BaGdAuAl3 (Fddd)

The starting structure is that of LiBa2Ge3 (Fddd), with the Ba on one of its sites replaced by Gd, Ge replaced by Al, and Li replaced by Au.

VASP relaxed the atoms and the lattice in PBE+U, with PBE PAW potentials (Al, Ba_sv_GW, Gd, Au), a 520 eV cutoff, Gaussian smearing of 0.1 eV, U = 6 eV on Gd f and 4×4×4 k-points along the computed cell's own vectors. The spins are collinear and spin–orbit coupling is left out, so no moment has an orbital part. An atom's moment is the part within a sphere round it, so the atoms' moments needn't add up to the cell's. In a test, a search of spin orders like the one below ended with antiparallel spins for three in four known antiferromagnets, and with parallel ones for seven in eight ferromagnets.

Computing times, on virtual CPUs of a shared Intel Xeon server
Method | k-points | Work | Runs | Total CPU time
PBE+U (VASP) | 4×4×4 | 1 cell of 24 atoms, relaxed | 8 | 53 h
A total includes any relaxation, mostly from another method's geometry, and further runs for band edges, spin states, other properties or references, whose cells and meshes can differ.

A machine-learned potential finds that the relaxed structure, once disturbed, distorts and gains about 44 meV per atom or more. The atoms moved far, or the cell changed much in shape, as it relaxed. So its bonds may not be those of the starting structure. The PBE+U formation energy is against the pure elements, each relaxed by the same method, and has no fitted corrections. In a test on known compounds, such values lay typically 0.05 eV per atom from measured enthalpies, and over 0.18 in one case of ten. It doesn't show whether the crystal is stable against other compounds.

The crystal is orthorhombic (Fddd). Its 24-atom cell in JSON:
{"lattice_angstrom": [[0.0, 7.9954, 8.1048], [4.6958, 0.0, 8.1048], [4.6958, 7.9954, 0.0]], "species": ["Al", "Al", "Al", "Al", "Al", "Al", "Al", "Al", "Al", "Al", "Al", "Al", "Ba", "Ba", "Ba", "Ba", "Gd", "Gd", "Gd", "Gd", "Au", "Au", "Au", "Au"], "fractional": [[0.173, 0.8524, 0.6622], [0.3124, 0.6622, 0.8524], [0.6622, 0.3124, 0.173], [0.8524, 0.173, 0.3124], [0.0865, 0.4135, 0.0865], [0.4135, 0.0865, 0.4135], [0.1635, 0.8365, 0.1635], [0.8365, 0.1635, 0.8365], [0.3976, 0.077, 0.9376], [0.5878, 0.9376, 0.077], [0.9376, 0.5878, 0.3976], [0.077, 0.3976, 0.5878], [0.3744, 0.3744, 0.6256], [0.6256, 0.6256, 0.3744], [0.8756, 0.8756, 0.6244], [0.6244, 0.6244, 0.8756], [0.1287, 0.1287, 0.8713], [0.8713, 0.8713, 0.1287], [0.1213, 0.1213, 0.3787], [0.3787, 0.3787, 0.1213], [0.6699, 0.3301, 0.6699], [0.3301, 0.6699, 0.3301], [0.5801, 0.9199, 0.5801], [0.9199, 0.5801, 0.9199]]}

Spin moments in μB, in the same order of atoms:
PBE+U: 0.00 0.00 0.00 0.00 −0.01 −0.01 0.01 0.01 0.00 0.00 0.00 0.00 0.00 0.00 0.00 0.00 6.96 6.96 −6.96 −6.96 0.00 0.00 0.00 0.00

Property | Method and value
Net spin moment of the 24-atom cell | PBE+U gives 0.00 μB
Formation energy | PBE+U gives −0.406 eV/atom
Volume | PBE+U gives 25.36 Å³ per atom

In PBE+U the state given has antiparallel spins that cancel, and no gap or one of under 0.1 eV. Its spins started with sizes of 7 μB on Gd. The crystal was first relaxed from a start with parallel spins, and two other patterns of signs were then tried at that geometry. The lower lay 3 meV per atom of Gd below the first state, so it was relaxed in its turn and is the one given. The first had parallel spins, with a net moment of 29.49 μB for this cell. So small a difference leaves the true order open. The relaxation kept the symmetry of the atoms and their starting spins. Any distortions of under 0.02 Å were then averaged out.